Magnetic moments of Li3AuCr2O6 (C2/m)

The starting structure is that of Li2PdO3 (C2/m), with Pd replaced by Cr, and the Li on one of its sites replaced by Au.

Method
VASP relaxed the atoms and the lattice in PBE+U, with PBE PAW potentials (Li_sv, O, Cr_pv, Au), a 520 eV cutoff, Gaussian smearing of 0.05 eV, U = 3.7 eV on Cr d and 5×5×2 k-points along the computed cell's own vectors. r2SCAN was run once at that geometry, with no U, from the same starting spins. Its potential for Cr has the 3p shell in the core. The spins are collinear and spin–orbit coupling is left out, so no moment has an orbital part. An atom's moment is the part within a sphere round it, so the atoms' moments needn't add up to the cell's. In a test, such moments on V to Ni lay typically 0.2 to 0.4 μB from measured ordered moments. In a test, a search of spin orders like the one below ended with antiparallel spins for three in four known antiferromagnets, and with parallel ones for seven in eight ferromagnets.

Computing times, on virtual CPUs of a shared server
Method | k-points | Work | Runs | Total CPU time
PBE+U (VASP) | 5×5×2 | 1 cell of 24 atoms, relaxed | 9 | 2.3 h
r2SCAN (VASP) | 5×5×2 | 1 cell of 24 atoms, fixed geometry | 1 | 76 min
A total includes any relaxation, mostly from another method's geometry, and further runs for band edges, spin states, other properties or references, whose cells and meshes can differ.

A machine-learned potential finds that the relaxed structure, once disturbed, distorts and gains about 74 meV per atom or more. The PBE+U formation energy is against the pure elements, each relaxed by the same method but with no U on Cr. It includes the fitted corrections of Wang et al. (2021) that the Materials Project uses: −0.687 eV for each O and −1.999 eV for each Cr. In a test on known compounds, such values lay typically 0.05 eV per atom from measured enthalpies, and over 0.18 in one case of ten. It doesn't show whether the crystal is stable against other compounds.

Structure
The crystal is monoclinic (C2/m). Its 24-atom cell in JSON:
{"lattice_angstrom": [[-5.1763, 0.0, -0.1233], [-2.5881, 4.5717, -0.0617], [-1.9621, 0.0, -10.0887]], "species": ["Li", "Li", "Li", "Li", "Li", "Li", "O", "O", "O", "O", "O", "O", "O", "O", "O", "O", "O", "O", "Cr", "Cr", "Cr", "Cr", "Au", "Au"], "fractional": [[0.0741, 0.3519, 0.75], [0.4259, 0.6481, 0.75], [0.0, 0.0, 0.0], [0.5741, 0.3519, 0.25], [0.9259, 0.6481, 0.25], [0.5, 0.0, 0.5], [0.0965, 0.0, 0.6156], [0.0487, 0.6476, 0.8881], [0.6963, 0.3524, 0.8881], [0.4513, 0.3524, 0.6119], [0.8037, 0.6476, 0.6119], [0.4035, 0.0, 0.8844], [0.5965, 0.0, 0.1156], [0.5487, 0.6476, 0.3881], [0.1963, 0.3524, 0.3881], [0.9513, 0.3524, 0.1119], [0.3037, 0.6476, 0.1119], [0.9035, 0.0, 0.3844], [0.6704, 0.6593, 0.0], [0.3296, 0.3407, 0.0], [0.1704, 0.6593, 0.5], [0.8296, 0.3407, 0.5], [0.75, 0.0, 0.75], [0.25, 0.0, 0.25]]}

Spin moments in μB, in the same order of atoms:
PBE+U: 0.00 0.00 0.00 0.00 0.00 0.00 0.00 −0.04 0.04 −0.04 0.04 0.00 0.00 0.04 −0.04 0.04 −0.04 0.00 2.96 −2.96 −2.96 2.96 0.00 0.00
r2SCAN: 0.00 0.00 0.00 0.00 0.00 0.00 0.00 0.02 −0.02 0.02 −0.02 0.00 0.00 −0.02 0.02 −0.02 0.02 0.00 2.81 −2.81 −2.81 2.81 0.00 0.00

Results
Net spin moment of the 24-atom cell: PBE+U gives 0.00 μB, r2SCAN gives 0.00 μB
Formation energy: PBE+U gives −1.864 eV/atom
Volume: PBE+U gives 9.90 Å³ per atom

In PBE+U the state given has antiparallel spins that cancel, and a gap at the computed k-points. Its spins started with sizes of 4 μB on Cr. The cell was doubled to hold this order. The crystal was first relaxed from a start with parallel spins, and two other patterns of signs were then tried at that geometry. The lower lay 5 meV per atom of Cr below the first state, so it was relaxed in its turn and is the one given. The first had parallel spins, with a net moment of 12.00 μB for this cell. So small a difference leaves the true order open. The relaxation kept the symmetry of the atoms and their starting spins. Any distortions of under 0.02 Å were then averaged out.